Orthorhombic Ta3W3Li4 from first principles

Ta3W3Li4 was modelled from Ta3Cu2 (I4/mmm) by replacing Cu by Li, then replacing 50% of the Ta by W in an ordered pattern.

How was it computed?
The DFT code relaxed the cell in r2SCAN, with the DFT code's soft PAW datasets, plane waves to 500 eV, Gaussian smearing of 0.1 eV. A copy was also relaxed with the hybrid HSE06, PBEsol and the machine-learned potential MACE-MPA-0.

Computing times, on virtual CPUs of a shared AMD EPYC server
Method | k-points | One run
r2SCAN | 7×7×7 | 2.1 min on 1 CPU
PBEsol | 7×7×7 | 58 s on 1 CPU
r2SCAN+D3(BJ) | 7×7×7 | 66 s on 1 CPU
HISS | 7×7×7 | 1.9 min on 8 CPUs
HSE06 | 7×7×7 | 1.7 min on 8 CPUs
MACE-MPA-0 | n/a | under 1 s on 1 CPU
One run is the wall time to compute the 10-atom cell from scratch, at fixed geometry with those k-points, plus any analysis of its bands, orbitals and charges, which differs between methods.

A machine-learned potential finds that this structure, once disturbed, distorts and gains at least 182 meV per atom. HSE06 tends to make a metal's bands too wide and its moments too large, so a GGA is often nearer to measurement. The density of states is a broadened average over interpolated bands, and can be 20% or more from the value at the Fermi level itself.

Where are the atoms?
The crystal is orthorhombic (Amm2). Its primitive cell in POSCAR format:
Ta3W3Li4
1.0
-3.292 3.292 0
-3.2942 -3.2942 0
1.6471 1.6471 7.7302
Li Ta W
4 3 3
Direct
0 0.2047 0.4094
0.5 0.7043 0.4085
0.5 0.3023 0.6047
0 0.7978 0.5957
0 0.9967 0.9935
0.5 0.4969 0.9938
0.5 0.0929 0.1858
0 0.4081 0.8162
0.5 0.9091 0.8182
0 0.5871 0.1742

What does the calculation predict?
Method | Formation energy (eV/atom) | Volume per atom (Å³) | Density of states within 0.4 eV of E_F (states/eV per atom)
r2SCAN | 0.531 | 16.77 | 0.76
HSE06 | 0.566 | 16.78 | 0.60
PBEsol | 0.499 | 16.34 | 0.82
MACE-MPA-0 | 0.433 | 16.48 | n/a

It has no band gap in r2SCAN, and the states at the Fermi level are mainly W d and Ta d. It has none in HISS or HSE06 either.

What is known of its stability?
At 0 K, r2SCAN finds it unstable, with imaginary vibration at the zone centre (down to 69i cm⁻¹). In r2SCAN it is unstable against its elements.